Relaxed structures: MoTe2

The amount of Re in a sheet of MoTe2 was varied, by putting it in place of one Mo atom in cells of 36, 21 and 12 atoms. In each cell the atoms and the in-plane lattice relaxed.

Re substituting for Mo in a sheet of MoTe2, 8.33% Re, relaxed in LDA (GPAW):
36
Lattice="0 12.0004 0 -10.3926 -6.0002 0 0 0 16.6246" pbc="T T F"
Te -6.915 -3.992 6.5
Te -8.66 -1.002 6.53
Te -5.195 -0.998 6.53
Te -6.931 2.001 6.53
Te -3.478 2.008 6.5
Te -5.198 5.002 6.53
Te -1.733 4.998 6.53
Te -3.462 8.001 6.53
Te 0 7.984 6.5
Te -1.727 -0.997 6.562
Te 0 1.994 6.562
Te -8.666 5.003 6.562
Mo -8.617 -3.009 8.312
Mo -5.208 -3.007 8.312
Mo -6.928 0 8.312
Mo -3.478 0.042 8.312
Re 0 0 8.312
Mo -8.69 2.967 8.312
Mo -5.184 2.993 8.312
Mo -1.776 2.991 8.312
Mo -6.915 6.043 8.312
Mo -3.464 6 8.312
Mo 0 6.014 8.312
Mo -1.702 8.967 8.312
Te -6.915 -3.992 10.123
Te -8.66 -1.002 10.094
Te -5.195 -0.998 10.094
Te -1.727 -0.997 10.062
Te -6.931 2.001 10.094
Te -3.478 2.008 10.123
Te 0 1.994 10.062
Te -8.666 5.003 10.062
Te -5.198 5.002 10.094
Te -1.733 4.998 10.094
Te -3.462 8.001 10.094
Te 0 7.984 10.123

Re substituting for Mo in a sheet of MoTe2, 14.3% Re, spin-polarized, relaxed in LDA (GPAW):
21
Lattice="6.9137 5.9874 0 -8.6421 2.9937 0 0 0 16.6246" pbc="T T F"
Te -3.459 1.996 6.498
Te -5.184 4.991 6.498
Te -1.728 4.988 6.498
Te 1.728 4.99 6.512
Te -0.006 1.991 6.56
Te 5.193 4.986 6.56
Te -0.001 7.991 6.56
Re 0 0 8.312
Mo -5.145 3.019 8.312
Mo -1.77 3.016 8.312
Mo 1.763 3.004 8.312
Mo -3.455 5.94 8.312
Mo -0.008 5.952 8.312
Mo 3.43 6.012 8.312
Te -3.459 1.996 10.126
Te -0.006 1.991 10.063
Te -5.184 4.991 10.126
Te -1.728 4.988 10.126
Te 1.728 4.99 10.112
Te 5.193 4.986 10.063
Te -0.001 7.991 10.063

Re substituting for Mo in a sheet of MoTe2, 25% Re, relaxed in LDA (GPAW):
12
Lattice="6.8752 0 0 -3.4376 5.9541 0 0 0 16.6246" pbc="T T F"
Te 3.438 1.985 6.366
Te 0 1.991 6.564
Te -1.713 4.958 6.564
Te 1.713 4.958 6.564
Re 0 0 8.312
Mo 3.438 0.157 8.312
Mo 1.854 2.899 8.312
Mo 5.021 2.899 8.312
Te 0 1.991 10.06
Te -1.713 4.958 10.06
Te 1.713 4.958 10.06
Te 3.438 1.985 10.258
